Orthorhombic Sc2Cu4Al5Ga from first principles

This crystal was built from YCu2Al3 (P6/mmm) by replacing Y by Sc, then replacing 16.7% of the Al by Ga in an ordered pattern.

The geometry is from r2SCAN (our DFT code, 500 eV cutoff) under symmetry constraints. Values from the hybrid HSE06 (our DFT code) and PBEsol (our DFT code) follow a separate relaxation.

Computing times, on virtual CPUs of a shared AMD EPYC server
Method | k-points | One run
r2SCAN (our DFT code) | 7×7×4 | 82 s on 1 CPU
r2SCAN (VASP) | 7×7×4 | not given
PBEsol (our DFT code) | 7×7×4 | 56 s on 1 CPU
mBEEF (VASP) | 7×7×4 | not given
r2SCAN+SOC (our DFT code) | 7×7×4 | 1.9 min on 2 CPUs
HSE06 (our DFT code) | 7×7×4 | 1.8 min on 6 CPUs
One run is the wall time to compute the 12-atom cell from scratch, at fixed geometry with those k-points, plus any analysis of its bands, orbitals and charges, which differs between methods.

HSE06 tends to make a metal's bands too wide and its moments too large, so a GGA is often nearer to measurement. The density of states is a broadened average over interpolated bands, and can be 20% or more from the value at the Fermi level itself.

The crystal is orthorhombic (Cmmm). Its primitive cell in JSON:
{"lattice_angstrom": [[5.1993, 0.0, 0.0], [-2.5996, 4.4795, 0.0], [0.0, 0.0, 7.9869]], "species": ["Ga", "Al", "Al", "Al", "Al", "Al", "Cu", "Cu", "Cu", "Cu", "Sc", "Sc"], "fractional": [[0.5, 0.0, 0.25], [0.5, 0.0, 0.75], [0.5, 0.5, 0.25], [0.5, 0.5, 0.75], [0.0, 0.5, 0.25], [0.0, 0.5, 0.75], [0.3311, 0.6623, 0.9998], [0.3311, 0.6623, 0.5002], [0.6689, 0.3377, 0.9998], [0.6689, 0.3377, 0.5002], [0.0, 0.0, 0.9974], [0.0, 0.0, 0.5026]]}

At 0 K, PBEsol finds no imaginary vibration at the zone centre, though the machine-learned potential PET-OMat-S finds a vibration that is very soft or unstable. Its r2SCAN energy of mixing from ScCu2Al3 and ScCu2Ga3 in the P6/mmm structure is −7 meV/atom.

Formation energy (eV/atom): r2SCAN gives −0.380, HSE06 gives −0.366, PBEsol gives −0.344
Volume per atom (Å³): r2SCAN gives 15.50, HSE06 gives 15.75, PBEsol gives 15.36
Bulk modulus (GPa): PBEsol gives 110
Density of states within 0.4 eV of E_F (states/eV per atom): r2SCAN gives 0.28, HSE06 gives 0.24, PBEsol gives 0.31

It has no band gap in r2SCAN. It has none in HSE06 either.